Relaxed structures: TiSe

In TiSe, every Se atom was replaced by S or Te. Each began in the structure of TiSe, and the atoms and the lattice relaxed within its symmetry.

TiSe (Pnma), relaxed in optB86b-vdW (VASP):
{"group": "Pnma", "cell": {"a": 6.46, "b": 3.448, "c": 6.219}, "sites": [["Se", "4c", 0.2149, 0.25, 0.5788], ["Ti", "4c", 0.0067, 0.25, 0.1936]]}

TiSe (Pnma), relaxed in BEEF-vdW (VASP):
{"group": "Pnma", "cell": {"a": 6.495, "b": 3.487, "c": 6.287}, "sites": [["Se", "4c", 0.2152, 0.25, 0.5804], ["Ti", "4c", 0.0062, 0.25, 0.1915]]}

TiSe (Pnma), relaxed in HSE06 (our DFT code):
{"group": "Pnma", "cell": {"a": 6.394, "b": 3.463, "c": 6.213}, "sites": [["Se", "4c", 0.2139, 0.25, 0.5841], ["Ti", "4c", 0.005, 0.25, 0.1881]]}

TiS (Cmcm), relaxed in r2SCAN (our DFT code):
{"group": "Cmcm", "cell": {"a": 3.265, "b": 5.66, "c": 6.418}, "sites": [["S", "4c", 0, 0.3332, 0.25], ["Ti", "4a", 0, 0, 0]]}

TiS (Cmcm), relaxed in BEEF-vdW (VASP):
{"group": "Cmcm", "cell": {"a": 3.263, "b": 5.657, "c": 6.474}, "sites": [["S", "4c", 0, 0.3332, 0.25], ["Ti", "4a", 0, 0, 0]]}

TiTe (Pnma), relaxed in optB86b-vdW (VASP):
{"group": "Pnma", "cell": {"a": 6.81, "b": 3.723, "c": 6.687}, "sites": [["Te", "4c", 0.206, 0.25, 0.5794], ["Ti", "4c", 0.0078, 0.25, 0.1833]]}

TiTe (Pnma), relaxed in BEEF-vdW (VASP):
{"group": "Pnma", "cell": {"a": 6.849, "b": 3.765, "c": 6.746}, "sites": [["Te", "4c", 0.2064, 0.25, 0.5807], ["Ti", "4c", 0.0075, 0.25, 0.182]]}

TiS (Pnma), held on the lattice of TiSe, relaxed in r2SCAN (our DFT code):
{"group": "Pnma", "cell": {"a": 6.457, "b": 3.48, "c": 6.238}, "sites": [["S", "4c", 0.2368, 0.25, 0.5974], ["Ti", "4c", 0.0044, 0.75, 0.8076]]}

TiS (Pnma), held on the lattice of TiSe, relaxed in BEEF-vdW (VASP):
{"group": "Pnma", "cell": {"a": 6.494, "b": 3.487, "c": 6.287}, "sites": [["S", "4c", 0.2374, 0.25, 0.5981], ["Ti", "4c", 0.0054, 0.75, 0.8084]]}

TiS (Pnma), held on the lattice of TiSe, relaxed in HSE06 (our DFT code):
{"group": "Pnma", "cell": {"a": 6.393, "b": 3.465, "c": 6.214}, "sites": [["S", "4c", 0.2394, 0.25, 0.607], ["Ti", "4c", 0.007, 0.75, 0.8135]]}
